Computed properties of BiSbSSe2 (P2/m)

This crystal was modelled from Bi2SSe2 (R-3m) by replacing 50% of the Bi by Sb in an ordered pattern.

How was it computed?
We optimised the atoms and lattice with plane-wave r2SCAN+D3(BJ) in our DFT code, keeping the symmetry. For comparison we relaxed it with the hybrid HSE06+D3(BJ) (our DFT code) and rVV10 (our DFT code).

Computing times, on virtual CPUs of a shared AMD EPYC server
Method | k-points | One run
r2SCAN+D3(BJ) (our DFT code) | 6×4×3 | 90 s on 1 CPU
r2SCAN+D3(BJ) (VASP) | 6×4×3 | not given
rVV10 (our DFT code) | 6×4×3 | 63 s on 1 CPU
r2SCAN+D3(BJ)-ATM+SOC (our DFT code) | 6×4×3 | 1.7 min on 2 CPUs
MS1 (VASP) | 6×4×3 | not given
HISS (our DFT code) | 4×2×2 | 1.8 min on 1 CPU
HSE06+D3(BJ) (our DFT code) | 4×3×2 | 73 s on 2 CPUs
One run is the wall time to compute the 10-atom cell from scratch, at fixed geometry with those k-points, plus any analysis of its bands, orbitals and charges, which differs between methods. Semilocal runs correct the energies, forces and stresses of HSE06+D3(BJ) (our DFT code) for a coarse k-mesh, and a single run's time leaves them out.

Spin-orbit coupling is left out of the properties listed below, though the crystal holds Bi and Sb. The formation energy's elemental references include the S8 molecule. HSE06+D3(BJ) (our DFT code): In tests on layered crystals, this functional made a layer's own lattice about 1% too small, and put the layers about 3% too close. The HSE06+D3(BJ) k-mesh is coarse, which can put its gap about 0.05 eV off.

What does the calculation predict?
Property | r2SCAN+D3(BJ) | HSE06+D3(BJ) | rVV10
Band gap (eV) | 0.33 | 0.24 | 0.00
Formation energy (eV/atom) | −0.383 | −0.374 | −0.369
Volume per atom (Å³) | 27.08 | 25.48 | 27.99
Bulk modulus (GPa) | 35 | n/a | 39

In r2SCAN+D3(BJ) the gap is direct in this ordered cell; the valence edge is mainly Se p; the conduction edge is mainly Bi p and Sb p. The hybrid HISS in our DFT code disagrees on the band gap, giving 0.66 eV.

What is known of its stability?
At 0 K, rVV10 finds no imaginary vibration at the zone centre.

Where are the atoms?
{"space_group": "P2/m (No. 10)", "abc_angstrom": [7.005, 4.033, 9.869], "angles": [90, 103.75, 90], "sites": [["S", "1a", 0, 0, 0], ["S", "1e", 0.5, 0.5, 0], ["Se", "2m", 0.2258, 0, 0.6475], ["Se", "2n", 0.2925, 0.5, 0.3479], ["Bi", "2n", 0.1061, 0.5, 0.8138], ["Sb", "2m", 0.3988, 0, 0.1874]]}